Relaxed structures from a DFT study of interstitial P in Si2ON2 (Cmc21)

They can include metastable forms and reference structures, such as a clean host or a free molecule. Learned potentials proposed many of the starting structures, and made any amorphous part.

A periodic cell (N32O16PSi32, atomic moments summing to 0.5 μB), relaxed in r2SCAN:
81
Lattice="8.8846 -5.5009 0 -8.8846 -5.5009 0 0 -5.5009 -9.712" pbc="T T T"
Si -7.234 -10.159 -9.706
Si -1.561 -10.21 -9.705
Si 1.593 -10.21 -9.705
Si 7.266 -10.159 -9.706
O -4.447 -12.605 -9.475
O 4.479 -12.607 -9.473
O 0.016 -9.912 -9.447
O 0.016 -15.531 -9.198
N -6.91 -11.703 -8.963
N -1.964 -11.713 -8.953
N 1.996 -11.713 -8.954
N 6.941 -11.702 -8.963
N -2.475 -8.963 -8.95
N 2.508 -8.963 -8.95
N -6.241 -8.984 -8.937
N 6.272 -8.985 -8.936
Si -1.559 -11.874 -7.287
Si 1.59 -11.873 -7.287
Si -5.94 -9.112 -7.259
Si -2.82 -9.109 -7.271
Si 2.851 -9.109 -7.271
Si 5.971 -9.112 -7.258
Si -1.559 -6.339 -7.296
Si 1.59 -6.339 -7.296
O 0.016 -12.233 -7.073
O -4.38 -9.437 -6.958
O 4.411 -9.438 -6.956
O 0.016 -6.644 -7.045
N -2.501 -13.099 -6.526
N 2.531 -13.098 -6.526
N -1.886 -10.354 -6.53
N 1.917 -10.354 -6.531
N -6.898 -10.342 -6.529
N 6.929 -10.342 -6.529
N -2.457 -7.594 -6.53
N 2.488 -7.594 -6.531
Si -1.551 -10.205 -4.85
Si 1.582 -10.204 -4.851
Si -5.991 -7.447 -4.853
Si -2.846 -7.45 -4.865
Si 2.877 -7.45 -4.865
Si 6.022 -7.447 -4.853
Si -1.557 -4.693 -4.867
Si 1.588 -4.693 -4.867
O 0.016 -9.88 -4.568
O -4.417 -7.12 -4.612
O 4.448 -7.12 -4.611
O 0.016 -4.36 -4.637
N -1.934 -11.712 -4.098
N 1.965 -11.712 -4.099
N -6.375 -8.957 -4.104
N -2.485 -8.963 -4.108
N 2.517 -8.962 -4.108
N 6.407 -8.957 -4.103
N -1.915 -6.208 -4.109
N 1.946 -6.208 -4.109
Si -2.886 -9.106 -2.443
Si 2.917 -9.106 -2.443
Si -7.289 -6.354 -2.424
Si -1.587 -6.355 -2.438
Si 1.618 -6.355 -2.438
Si 7.32 -6.355 -2.424
Si -2.837 -3.608 -2.43
Si 2.868 -3.608 -2.431
O 0.015 -12.14 -2.175
O -4.45 -9.457 -2.195
O 4.481 -9.458 -2.195
O 0.016 -6.713 -2.169
N -1.974 -10.358 -1.67
N 2.004 -10.358 -1.671
N -6.388 -7.608 -1.671
N -2.573 -7.566 -1.712
N 2.605 -7.566 -1.713
N 6.418 -7.609 -1.671
N -1.908 -4.847 -1.674
N 1.939 -4.847 -1.674
P 0.016 -8.371 -0.483
Si -2.882 -7.458 -0.007
Si 2.914 -7.458 -0.008
Si -2.844 -1.95 0.001
Si 2.876 -1.95 0

A periodic cell (N64O32PSi64, charge -3), relaxed in r2SCAN:
161
Lattice="-8.8846 0 9.712 8.8846 0 9.712 -8.8846 11.0019 0" pbc="T T T"
N -6.377 7.565 0.739
P 0 1.243 1.865
Si -2.892 1.899 2.411
Si -1.581 4.666 2.418
Si -6.048 7.484 2.426
Si -10.279 10.291 2.382
Si -7.492 10.292 2.382
O -4.468 7.116 2.664
O -8.885 9.506 2.884
N -6.402 8.979 3.146
N -2.483 3.42 3.179
N -6.941 6.203 3.184
N -2.226 0.584 3.299
N 2.225 0.584 3.299
Si -2.851 3.567 4.846
Si -1.58 6.332 4.836
Si -11.739 9.105 4.803
Si -6.031 9.106 4.803
Si -1.603 0.802 4.853
Si 1.603 0.802 4.853
Si -6.011 3.573 4.866
Si -7.307 6.341 4.856
O 0 1.074 5.029
O -4.429 3.888 5.086
O -8.884 6.632 5.116
O -4.446 9.393 5.098
N -6.377 2.069 5.623
N -2.432 2.095 5.638
N 2.432 2.096 5.638
N -6.922 4.829 5.614
N -1.946 4.829 5.602
N -6.392 7.588 5.603
N -2.498 7.567 5.601
N -10.837 10.312 5.651
N -6.931 10.312 5.651
Si -5.994 1.892 7.314
Si -2.828 1.939 7.291
Si 2.828 1.94 7.291
Si -7.302 4.666 7.287
Si -1.571 4.684 7.272
Si 1.571 4.684 7.271
Si -11.755 7.431 7.272
Si -6.013 7.431 7.271
Si -2.865 7.426 7.277
Si -10.456 10.167 7.302
Si -7.313 10.167 7.302
Si -1.592 10.21 7.316
O -4.394 1.653 7.5
O 4.394 1.653 7.5
O -8.885 4.376 7.511
O 0 4.361 7.504
O -4.441 7.09 7.508
O -8.884 9.833 7.567
N -6.363 3.437 8.031
N -10.835 6.186 8.038
N -6.933 6.186 8.037
N -1.945 6.179 8.034
N 1.946 6.179 8.034
N -2.485 8.909 8.028
N -6.768 0.619 8.085
N 6.767 0.618 8.085
N -1.923 0.685 8.056
N 1.923 0.685 8.056
N -2.457 3.441 8.052
N 2.458 3.442 8.051
N -11.388 8.93 8.052
N -6.38 8.93 8.051
O -8.885 1.458 8.93
Si -1.573 0.826 9.728
Si 1.574 0.826 9.728
Si -5.973 3.559 9.708
Si -2.848 3.597 9.715
Si 2.849 3.598 9.715
Si 5.974 3.559 9.708
Si -10.464 6.32 9.712
Si -7.305 6.32 9.711
Si -1.575 6.343 9.71
Si 1.575 6.343 9.71
Si -14.934 9.105 9.707
Si -11.775 9.076 9.718
Si -5.995 9.076 9.718
Si -2.835 9.104 9.707
Si -7.515 0.921 9.783
Si 7.514 0.92 9.783
O -4.408 3.978 9.933
O 4.408 3.979 9.933
O 0 6.665 9.933
O -13.34 9.4 9.949
O -4.428 9.399 9.948
O 0 1.131 9.995
O -8.884 6.642 9.954
N -6.25 2.048 10.424
N 6.25 2.048 10.424
N -15.904 10.297 10.414
N -1.866 10.297 10.414
N -2.475 2.088 10.473
N 2.475 2.089 10.472
N -10.844 4.809 10.457
N -6.925 4.809 10.457
N -1.917 4.827 10.47
N 1.917 4.827 10.47
N -11.385 7.568 10.471
N -6.384 7.568 10.471
N -2.507 7.565 10.451
N -10.845 10.319 10.477
N -6.924 10.32 10.477
Si -5.994 1.9 12.123
Si -2.836 1.947 12.15
Si 2.835 1.948 12.149
Si -7.303 4.666 12.13
Si -1.568 4.703 12.148
Si 1.567 4.703 12.147
Si -11.783 7.427 12.141
Si -5.987 7.427 12.141
Si -2.837 7.484 12.138
Si -10.462 10.178 12.149
Si -7.308 10.178 12.149
O -4.397 1.686 12.391
O 4.396 1.687 12.391
O 0 4.373 12.395
O -8.885 4.484 12.408
O -4.416 7.116 12.375
O -8.885 9.846 12.374
N -1.926 0.69 12.903
N 1.926 0.69 12.902
N -6.401 3.421 12.891
N -2.463 3.45 12.909
N 2.463 3.451 12.909
N -10.869 6.179 12.887
N -6.9 6.179 12.888
N -1.944 6.202 12.896
N -11.385 8.934 12.896
N -6.383 8.935 12.896
N -2.483 8.978 12.859
Si -7.304 6.332 14.548
Si -1.576 0.83 14.59
Si 1.576 0.83 14.59
Si -6.033 3.567 14.558
Si -2.873 3.573 14.578
Si -1.577 6.341 14.568
Si -11.758 9.087 14.574
Si -6.011 9.087 14.574
O 0 1.161 14.815
O -4.454 3.889 14.798
O -8.884 6.656 14.772
O -4.438 9.393 14.81
N -2.507 2.069 15.336
N -6.938 4.829 15.314
N -1.962 4.829 15.327
N -6.386 7.567 15.313
N -2.493 7.588 15.316
N -10.827 10.317 15.323
N -6.943 10.317 15.323
Si -2.891 1.892 17.027
Si -1.582 4.666 17
Si -6.019 7.426 16.989
Si -7.292 10.211 17.028
O -4.443 7.09 17.22
O -8.885 9.9 17.212
N -2.522 3.437 17.743
N -6.399 8.91 17.74

A periodic cell (N64O32PSi64, charge -1), relaxed in r2SCAN:
161
Lattice="-8.8846 0 9.712 8.8846 0 9.712 -8.8846 11.0019 0" pbc="T T T"
N -6.39 7.564 0.744
Si -2.942 1.936 2.447
Si -1.56 4.664 2.449
Si -6.045 7.435 2.421
Si -7.306 10.195 2.405
O -8.888 9.906 2.644
O -4.476 7.131 2.664
N -1.996 0.688 3.175
N 2.005 0.67 3.173
N -2.518 3.438 3.185
N -6.957 6.189 3.182
N -6.419 8.934 3.181
Si -1.575 0.84 4.832
Si 1.581 0.83 4.829
Si -6.01 3.581 4.849
Si -1.574 6.341 4.83
Si -6.025 9.081 4.849
Si -2.864 3.592 4.855
Si -7.314 6.326 4.861
Si -11.75 9.091 4.852
O 0.004 1.136 5.054
O -4.44 3.903 5.107
O -8.884 6.653 5.114
O -4.452 9.408 5.094
N -6.377 2.065 5.591
N -2.465 2.09 5.609
N 2.477 2.076 5.606
N -6.932 4.818 5.608
N -1.946 4.838 5.608
N -6.389 7.57 5.61
N -2.498 7.58 5.605
N -10.835 10.338 5.609
N -6.942 10.325 5.608
Si -5.972 1.927 7.257
Si -2.83 1.939 7.278
Si 2.839 1.93 7.275
Si -7.303 4.659 7.284
Si -1.57 4.689 7.275
Si 1.569 4.678 7.269
Si -11.748 7.426 7.287
Si -6.021 7.418 7.285
Si -2.869 7.429 7.273
Si -10.457 10.184 7.279
Si -7.315 10.177 7.279
Si -1.584 10.188 7.285
O -4.399 1.618 7.495
O 4.41 1.617 7.504
O -8.886 4.364 7.483
O -0.002 4.366 7.52
O -4.444 7.107 7.522
O -8.887 9.847 7.516
N -6.826 0.646 8.009
N -1.923 0.691 8.044
N 1.929 0.683 8.043
N -6.34 3.434 8.026
N -2.467 3.439 8.043
N 2.468 3.429 8.04
N -6.936 6.17 8.044
N -1.948 6.192 8.037
N 1.95 6.178 8.032
N -11.377 8.939 8.035
N -6.397 8.93 8.033
N -2.492 8.93 8.036
N -10.83 6.182 8.05
Si -1.574 0.841 9.722
Si 1.573 0.83 9.719
Si -7.136 0.867 9.696
Si 7.157 0.887 9.716
Si -5.947 3.583 9.71
Si -2.85 3.606 9.712
Si 2.846 3.596 9.709
Si 5.947 3.598 9.719
Si -10.457 6.316 9.727
Si -7.309 6.301 9.721
Si -1.566 6.341 9.706
Si 1.565 6.331 9.7
Si -14.892 9.066 9.697
Si -11.748 9.077 9.708
Si -6.024 9.067 9.706
Si -2.88 9.081 9.704
P -8.863 2.123 9.941
O -4.398 4.048 9.915
O 4.392 4.044 9.919
O 0.001 6.695 9.939
O -13.321 9.402 9.934
O -4.454 9.406 9.936
O 0.001 1.17 9.977
O -8.882 6.643 9.968
N -6.049 2.02 10.442
N 6.068 2.04 10.457
N -2.518 2.082 10.474
N 2.521 2.069 10.47
N -10.823 4.798 10.478
N -6.958 4.779 10.462
N -1.901 4.828 10.468
N 1.893 4.816 10.463
N -11.385 7.57 10.467
N -6.378 7.554 10.46
N -2.495 7.577 10.46
N -15.79 10.318 10.453
N -10.83 10.326 10.465
N -6.95 10.312 10.463
N -1.986 10.335 10.46
O -8.797 2.65 11.421
Si -5.95 1.925 12.15
Si -7.374 4.61 12.137
Si -1.564 4.69 12.146
Si 1.558 4.681 12.142
Si -11.785 7.433 12.139
Si -5.996 7.404 12.135
Si -2.848 7.442 12.136
Si -10.456 10.178 12.14
Si -7.322 10.162 12.137
Si -1.584 10.204 12.122
Si -2.852 1.936 12.16
Si 2.847 1.923 12.157
O -0.003 4.346 12.414
O -4.415 7.124 12.38
O -8.891 9.815 12.381
O -4.394 1.608 12.53
O 4.391 1.601 12.528
O -8.906 4.697 12.665
N -1.9 0.697 12.891
N 1.899 0.682 12.885
N -6.381 3.421 12.893
N 2.486 3.443 12.891
N -2.49 3.454 12.897
N -6.872 6.149 12.878
N -10.918 6.184 12.899
N -1.928 6.2 12.897
N -6.38 8.928 12.879
N -2.476 8.945 12.896
N -11.403 8.951 12.886
Si -7.314 6.321 14.525
Si -1.567 0.836 14.574
Si 1.566 0.822 14.567
Si -6.024 3.583 14.558
Si -2.879 3.592 14.566
Si -1.572 6.336 14.575
Si -11.761 9.086 14.564
Si -6.015 9.068 14.553
O 0.002 1.162 14.842
O -4.451 3.906 14.816
O -8.884 6.688 14.781
O -4.442 9.404 14.802
N -2.502 2.08 15.314
N -6.95 4.822 15.314
N -1.96 4.832 15.328
N -6.383 7.559 15.304
N -2.491 7.582 15.326
N -10.832 10.325 15.315
N -6.948 10.307 15.304
Si -2.903 1.938 16.982
Si -1.582 4.67 17.002
Si -6.015 7.414 16.975
Si -7.298 10.172 16.987
O -4.439 7.102 17.23
O -8.884 9.912 17.24
N -2.034 0.668 17.737
N -2.544 3.448 17.749
N -6.395 8.913 17.739

A periodic cell (N64O32PSi64, charge +1), relaxed in r2SCAN:
161
Lattice="-8.8846 0 9.712 8.8846 0 9.712 -8.8846 11.0019 0" pbc="T T T"
N -6.403 7.574 0.736
Si -2.856 1.922 2.432
Si -6.054 7.432 2.412
Si -7.316 10.174 2.417
Si -1.617 4.728 2.486
O -8.888 9.845 2.611
O -4.488 7.126 2.651
N -1.936 0.676 3.18
N 1.909 0.689 3.175
N -2.486 3.427 3.189
N -6.978 6.188 3.154
N -6.407 8.94 3.177
Si -6.007 3.583 4.821
Si -7.325 6.336 4.829
Si -6.025 9.08 4.848
Si -1.577 0.824 4.856
Si 1.559 0.83 4.864
Si -2.865 3.579 4.861
Si -1.59 6.348 4.857
Si -11.758 9.073 4.854
O -0.008 1.163 5.107
O -4.439 3.901 5.09
O -8.893 6.653 5.104
O -4.457 9.415 5.099
N -6.384 2.068 5.575
N -2.503 2.065 5.609
N 2.497 2.066 5.608
N -6.933 4.827 5.567
N -1.942 4.826 5.61
N -6.391 7.566 5.596
N -2.511 7.585 5.618
N -10.829 10.314 5.604
N -6.953 10.319 5.601
Si -5.994 1.92 7.232
Si -7.31 4.681 7.226
Si -2.864 1.913 7.28
Si 2.874 1.921 7.282
Si -1.572 4.677 7.279
Si 1.564 4.674 7.286
Si -11.76 7.417 7.28
Si -6.014 7.422 7.266
Si -2.876 7.424 7.283
Si -10.453 10.166 7.274
Si -7.315 10.17 7.276
Si -1.58 10.168 7.27
O -8.877 4.366 7.45
O -4.439 1.571 7.529
O 4.447 1.603 7.535
O -0.005 4.341 7.543
O -4.448 7.09 7.529
O -8.883 9.842 7.525
N -6.943 0.685 7.996
N -1.934 0.677 8.03
N 1.949 0.675 8.029
N -2.509 3.433 8.025
N 2.507 3.436 8.028
N -6.311 3.465 7.954
N -10.84 6.172 8.043
N -6.941 6.171 8.026
N -1.946 6.184 8.034
N 1.934 6.189 8.026
N -11.376 8.926 8.03
N -6.396 8.922 8.029
N -2.506 8.935 8.036
Si -7.32 0.729 9.641
Si -5.964 3.62 9.609
Si -1.555 0.821 9.7
Si 1.58 0.821 9.702
Si 7.254 0.783 9.707
Si -11.74 3.58 9.714
Si -2.838 3.568 9.7
Si 2.881 3.58 9.701
Si -10.482 6.33 9.716
Si -1.573 6.326 9.704
Si 1.565 6.324 9.697
Si -7.342 6.356 9.679
Si -14.872 9.058 9.687
Si -11.74 9.076 9.701
Si -6.028 9.062 9.702
Si -2.893 9.055 9.706
O 0.012 1.155 9.95
O -8.901 6.646 9.949
O -13.312 9.399 9.94
O -8.895 0.993 10.006
O -4.435 3.858 9.981
O 4.458 3.903 9.957
O -0.004 6.646 9.956
O -4.461 9.38 9.952
P -8.326 3.156 10.336
N -2.48 2.065 10.448
N 2.516 2.062 10.445
N -6.626 2.176 10.443
N 6.419 2.071 10.467
N -10.802 4.814 10.496
N -7 4.778 10.464
N -1.949 4.817 10.459
N 1.944 4.815 10.451
N -6.386 7.536 10.457
N -11.398 7.567 10.469
N -2.501 7.558 10.462
N -15.755 10.326 10.463
N -10.82 10.318 10.456
N -6.957 10.302 10.451
N -1.993 10.302 10.47
Si -2.9 1.924 12.107
Si 2.882 1.92 12.118
Si -1.581 4.66 12.134
Si 1.558 4.666 12.121
Si -6.002 7.42 12.138
Si -2.86 7.418 12.136
Si -11.806 7.453 12.139
Si -10.475 10.182 12.136
Si -7.324 10.172 12.126
Si -1.585 10.165 12.136
O -4.508 1.619 12.204
Si -6.086 1.947 12.16
Si -7.378 4.669 12.211
O 4.455 1.599 12.366
O -0.011 4.318 12.371
O -4.431 7.104 12.371
O -8.9 9.873 12.394
O -8.94 4.645 12.647
N -1.999 0.686 12.889
N 1.947 0.683 12.868
N -6.419 3.437 12.92
N -2.536 3.427 12.88
N 2.508 3.435 12.865
N -10.948 6.21 12.926
N -6.89 6.176 12.9
N -1.938 6.173 12.886
N -6.39 8.933 12.876
N -2.491 8.924 12.897
N -11.41 8.953 12.89
Si 1.561 0.832 14.534
Si -6.015 9.077 14.548
Si -1.589 0.837 14.556
Si -6.028 3.59 14.591
Si -2.886 3.582 14.559
Si -7.327 6.341 14.557
Si -1.58 6.328 14.56
Si -11.77 9.088 14.567
O -0.011 1.158 14.778
O -4.456 3.908 14.814
O -8.898 6.691 14.78
O -4.446 9.405 14.801
N -2.51 2.075 15.319
N -6.967 4.827 15.324
N -1.961 4.821 15.312
N -6.392 7.574 15.313
N -2.508 7.563 15.32
N -10.837 10.328 15.314
N -6.95 10.322 15.29
Si -2.868 1.928 16.993
Si -1.575 4.674 16.979
Si -6.018 7.422 16.98
Si -7.316 10.157 16.954
O -4.449 7.096 17.239
O -8.886 9.855 17.232
N -1.943 0.678 17.745
N -6.381 8.94 17.731
N -2.48 3.431 17.755

A periodic cell (N64O32PSi64, charge +3), relaxed in r2SCAN:
161
Lattice="-8.8846 0 9.712 8.8846 0 9.712 -8.8846 11.0019 0" pbc="T T T"
N -6.397 7.561 0.763
O -8.884 9.873 2.206
Si -1.564 4.689 2.434
Si -6.006 7.375 2.438
Si -2.869 1.967 2.456
Si -7.127 10.198 2.494
O -4.438 7.099 2.671
N -1.931 0.696 3.199
N 1.93 0.698 3.199
N -2.494 3.45 3.197
N -6.956 6.172 3.187
N -6.393 8.901 3.219
Si -6.011 3.585 4.848
Si -1.578 0.838 4.904
Si 1.577 0.839 4.904
Si -2.873 3.597 4.874
Si -7.319 6.319 4.866
Si -1.564 6.333 4.857
Si -11.767 9.06 4.911
Si -6.001 9.062 4.912
O 0 1.153 5.086
O -4.444 3.913 5.112
O -8.885 6.672 5.105
O -4.439 9.417 5.107
N -6.377 2.068 5.597
N -2.509 2.075 5.617
N 2.507 2.076 5.617
N -6.953 4.809 5.609
N -1.935 4.825 5.616
N -6.376 7.551 5.623
N -2.505 7.57 5.603
N -10.815 10.31 5.612
N -6.954 10.311 5.612
Si -1.591 10.168 7.243
Si -5.98 1.947 7.251
Si -2.862 1.923 7.297
Si 2.86 1.925 7.297
Si -7.321 4.67 7.281
Si -1.567 4.666 7.287
Si 1.565 4.667 7.286
Si -11.759 7.409 7.3
Si -6.012 7.41 7.3
Si -2.867 7.398 7.266
Si -10.451 10.167 7.298
Si -7.319 10.168 7.297
O -4.434 1.586 7.542
O 4.432 1.586 7.542
O -8.885 4.326 7.548
O -0.001 4.335 7.544
O -8.885 9.828 7.534
O -4.435 7.105 7.556
N -6.91 0.683 8.019
N -1.932 0.68 8.036
N 1.931 0.681 8.035
N -6.386 3.427 8.038
N -2.508 3.436 8.041
N 2.508 3.438 8.04
N -10.829 6.171 8.042
N -6.943 6.172 8.042
N -1.931 6.182 8.04
N 1.929 6.184 8.039
N -11.39 8.93 8.038
N -6.38 8.931 8.037
N -2.486 8.924 8.034
Si -7.159 0.834 9.661
Si -1.562 0.832 9.711
Si 1.561 0.833 9.711
Si 7.154 0.83 9.662
Si -11.75 3.615 9.701
Si -6.02 3.616 9.701
Si -2.873 3.566 9.714
Si 2.873 3.568 9.713
Si -10.451 6.334 9.711
Si -7.32 6.335 9.711
Si -1.567 6.299 9.71
Si 1.565 6.299 9.71
Si -14.808 8.987 9.666
Si -2.961 8.987 9.667
Si -11.717 9.081 9.715
Si -6.053 9.081 9.715
O -8.885 0.534 9.937
O -0.001 1.182 9.962
O -4.452 3.87 9.979
O 4.452 3.871 9.978
O -0.001 6.649 9.988
O -8.886 6.666 9.961
O -13.304 9.431 9.977
O -4.467 9.429 9.976
P 0.007 9.772 10.203
N -6.463 2.095 10.49
N -2.512 2.056 10.46
N 2.511 2.058 10.459
N 6.461 2.094 10.491
N -10.817 4.822 10.47
N -6.954 4.823 10.47
N -1.951 4.808 10.471
N 1.95 4.81 10.471
N -11.39 7.565 10.463
N -6.381 7.566 10.463
N -2.491 7.559 10.476
N -15.808 10.267 10.459
N -10.804 10.32 10.463
N -6.966 10.321 10.463
N -1.968 10.268 10.46
Si -2.877 1.916 12.13
Si 2.876 1.918 12.13
Si -7.322 4.69 12.146
Si -1.57 4.652 12.142
Si 1.569 4.653 12.142
Si -11.745 7.425 12.138
Si -6.026 7.427 12.138
Si -10.45 10.175 12.139
Si -7.321 10.177 12.139
Si -6.017 1.969 12.168
Si -2.879 7.374 12.15
Si -1.76 10.197 12.203
O -4.465 1.578 12.349
O 4.463 1.578 12.35
O -8.885 4.33 12.387
O -0.001 4.326 12.389
O -4.448 7.1 12.385
O -8.885 9.849 12.412
N -1.953 0.682 12.887
N 1.952 0.683 12.887
N -2.52 3.427 12.887
N 2.52 3.429 12.887
N -6.39 3.452 12.908
N -10.818 6.191 12.896
N -6.952 6.193 12.896
N -1.931 6.171 12.899
N -11.394 8.939 12.884
N -6.376 8.941 12.883
N -2.49 8.899 12.932
Si 1.569 0.839 14.549
Si -1.57 0.837 14.55
Si -6.012 3.598 14.586
Si -2.874 3.583 14.56
Si -7.321 6.335 14.569
Si -1.567 6.318 14.578
Si -11.755 9.076 14.552
Si -6.014 9.078 14.552
O -0.001 1.158 14.816
O -4.441 3.913 14.823
O -8.885 6.671 14.828
O -4.445 9.417 14.818
N -2.509 2.066 15.31
N -6.95 4.827 15.328
N -1.932 4.807 15.321
N -2.51 7.55 15.336
N -6.381 7.572 15.315
N -10.825 10.32 15.304
N -6.943 10.322 15.303
Si -2.905 1.946 16.963
Si -1.565 4.668 16.993
Si -6.019 7.4 16.978
Si -7.294 10.17 16.954
O -4.452 7.106 17.268
O -8.885 9.91 17.251
N -1.977 0.681 17.731
N -6.399 8.926 17.746
N -2.499 3.425 17.75

A periodic cell (N64O32PSi64, charge -2, atomic moments summing to 0.5 μB), relaxed in r2SCAN:
161
Lattice="-8.8846 0 9.712 8.8846 0 9.712 -8.8846 11.0019 0" pbc="T T T"
N -6.404 7.574 0.754
Si -2.855 1.921 2.441
Si -1.574 4.683 2.424
Si -6.016 7.418 2.423
Si -7.315 10.17 2.432
O -4.442 7.1 2.659
O -8.885 9.825 2.665
N -1.916 0.682 3.184
N 1.916 0.682 3.184
N -2.49 3.438 3.181
N -6.937 6.174 3.178
N -6.386 8.929 3.18
Si -7.311 6.322 4.847
Si -1.581 6.333 4.837
Si -1.571 0.821 4.869
Si 1.571 0.821 4.869
Si -6.035 3.565 4.854
Si -2.89 3.569 4.852
Si -11.751 9.077 4.855
Si -6.018 9.078 4.855
O 0 1.156 5.113
O -4.463 3.885 5.094
O -8.884 6.652 5.091
O -4.443 9.398 5.09
N -6.413 2.066 5.616
N -2.507 2.063 5.608
N 2.507 2.063 5.608
N -6.951 4.814 5.609
N -2.005 4.84 5.587
N -6.385 7.56 5.6
N -2.491 7.58 5.598
N -10.818 10.306 5.607
N -6.95 10.306 5.607
Si -6.032 1.921 7.281
Si -2.876 1.894 7.297
Si 2.876 1.894 7.297
O 0 4.528 7.293
Si -7.314 4.669 7.282
Si -1.609 4.686 7.253
Si 1.608 4.686 7.253
Si -11.749 7.42 7.277
Si -6.019 7.42 7.277
Si -2.873 7.428 7.27
Si -10.47 10.186 7.305
Si -7.299 10.186 7.305
Si -1.573 10.171 7.283
O -4.467 1.603 7.509
O 4.467 1.603 7.509
O -8.885 4.345 7.527
O -4.444 7.095 7.505
O -8.884 9.869 7.525
N -6.953 0.679 8.044
N -6.406 3.425 8.043
N -2.56 3.455 8.006
N 2.56 3.455 8.006
N -10.829 6.175 8.033
N -6.94 6.175 8.033
N -1.968 6.186 8.038
N 1.969 6.186 8.037
N -11.378 8.91 8.03
N -6.39 8.911 8.03
N -2.497 8.931 8.036
N -2.037 0.628 8.059
N 2.037 0.628 8.059
P 0 2.541 9.112
Si -7.311 0.825 9.719
Si 7.311 0.824 9.718
Si -2.878 3.544 9.715
Si 2.878 3.543 9.715
Si -11.751 3.578 9.712
Si -6.017 3.578 9.712
Si -10.461 6.335 9.707
Si -7.308 6.335 9.707
Si -1.584 6.311 9.707
Si 1.585 6.31 9.707
Si -14.9 9.076 9.709
Si -11.742 9.113 9.703
Si -6.026 9.112 9.704
Si -2.868 9.076 9.709
Si -1.381 0.954 9.767
Si 1.382 0.954 9.767
O -4.456 3.92 9.942
O 4.457 3.92 9.942
O 0 6.605 9.939
O -8.884 6.657 9.944
O -13.333 9.391 9.941
O -4.435 9.391 9.94
O -8.884 1.149 9.969
N -11.391 7.572 10.448
N -6.378 7.572 10.448
N -10.826 10.33 10.44
N -6.942 10.33 10.44
N -2.617 2.03 10.488
N 2.617 2.03 10.488
N -6.387 2.066 10.475
N 6.387 2.066 10.475
N -10.817 4.817 10.461
N -6.953 4.817 10.461
N -2.001 4.829 10.476
N 2.001 4.829 10.477
N -2.481 7.573 10.466
N -15.826 10.317 10.47
N -1.943 10.317 10.47
O 0.001 0.758 10.847
Si -2.903 1.901 12.148
Si 2.903 1.901 12.148
Si -7.311 4.684 12.136
Si -1.581 4.657 12.129
Si 1.581 4.658 12.129
Si -11.753 7.447 12.121
Si -6.016 7.447 12.121
Si -2.868 7.418 12.135
Si -10.405 10.193 12.094
Si -7.365 10.193 12.094
Si -1.57 10.17 12.144
Si -6.029 1.921 12.153
O -8.885 4.358 12.386
O 0 4.362 12.363
O -4.442 7.101 12.372
O -4.475 1.598 12.468
O 4.475 1.597 12.468
O -8.885 9.733 12.507
N -1.982 0.66 12.909
N 1.983 0.66 12.909
N -6.394 3.438 12.893
N -2.491 3.418 12.9
N 2.491 3.418 12.9
N -10.832 6.195 12.876
N -6.937 6.196 12.876
N -1.947 6.174 12.89
N -11.386 8.949 12.871
N -6.383 8.95 12.871
N -2.498 8.928 12.892
Si -7.304 6.333 14.549
Si -11.75 9.088 14.54
Si -6.019 9.088 14.54
Si -1.575 0.813 14.555
Si 1.575 0.813 14.555
Si -5.995 3.569 14.564
Si -2.85 3.565 14.566
Si -1.573 6.322 14.559
O 0 1.126 14.798
O -4.421 3.885 14.806
O -8.885 6.634 14.783
O -4.441 9.398 14.802
N -2.471 2.066 15.327
N -6.88 4.84 15.299
N -1.934 4.814 15.321
N -6.394 7.58 15.31
N -2.499 7.56 15.312
N -10.834 10.316 15.329
N -6.935 10.316 15.33
Si -2.853 1.92 16.993
Si -1.571 4.669 16.994
Si -6.011 7.429 16.982
Si -7.312 10.171 16.995
O -4.44 7.095 17.217
O -8.885 9.841 17.24
N -6.387 8.931 17.748
N -1.931 0.679 17.756
N -2.479 3.424 17.755
